Relaxed structures: LiIO3

One point defect at a time was put into LiIO3: O vacancy; I vacancy. The perfect cell has 30 atoms. Its lattice was held, and the atoms relaxed.

A neutral O vacancy in LiIO3 (P63), 30-atom cell, relaxed in PBE (VASP):
29
Lattice="-2.7607 -4.7816 5.2792 5.5213 0 5.2792 -2.7607 4.7816 5.2792" pbc="T T T"
Li 0.101 -0.137 0.332
Li 0.15 -0.185 3.184
O -1.593 -0.432 4.404
O 0.42 1.621 4.385
O 1.168 -1.194 4.49
O 3.876 -0.392 4.586
I 2.727 -1.602 5.374
Li 0.017 0.016 5.718
O 1.693 0.366 6.982
O -1.295 -4.275 7.114
O -0.499 -1.583 7.066
O -1.155 1.227 7.054
O -3.187 3.175 7.122
I 2.861 1.624 7.786
I -0.096 -3.141 7.939
I -2.737 1.57 7.917
Li 0.149 0.121 8.304
O 3.201 -3.175 9.707
O -4.309 -1.193 9.68
O 1.194 -1.196 9.653
O -1.617 -0.439 9.674
O 0.354 1.626 9.778
I -2.739 -1.596 10.541
I 2.769 -1.581 10.509
Li -0.008 -0.032 10.92
O -0.497 -1.546 12.26
O 1.646 0.431 12.322
O -1.303 1.176 12.368
Li -0.111 -0.023 13.554

A neutral I vacancy in LiIO3 (P63), 30-atom cell, spin-polarized, relaxed in PBE (VASP):
29
Lattice="-2.7607 -4.7816 5.2792 5.5213 0 5.2792 -2.7607 4.7816 5.2792" pbc="T T T"
Li 0.019 -0.023 0.341
Li -0.356 0.228 3.035
O 1.183 -1.214 4.415
O -1.638 -0.484 4.401
O -1.587 3.567 4.526
O 0.414 1.536 4.609
I -0.032 3.145 5.37
Li -0.143 -0.145 5.585
O 2.803 1.577 6.938
O 4.17 1.524 7.006
O 2.293 2.838 6.975
O -1.376 -4.107 7.119
O -0.181 -1.544 7.123
O -1.265 1.177 7.135
O -3.307 3.154 7.055
I -0.017 -3.19 7.942
I -2.868 1.605 7.941
Li -0.19 -0.005 8.468
O 3.121 -3.172 9.689
O 1.143 -1.201 9.732
O -1.647 -0.536 9.733
O 0.376 1.529 9.738
O 1.139 4.275 9.696
I -0.011 3.114 10.53
I 2.732 -1.6 10.55
Li 0.006 0.001 10.973
O -1.327 0.927 12.33
O 1.552 0.389 12.392
Li 0.05 -0.464 13.622
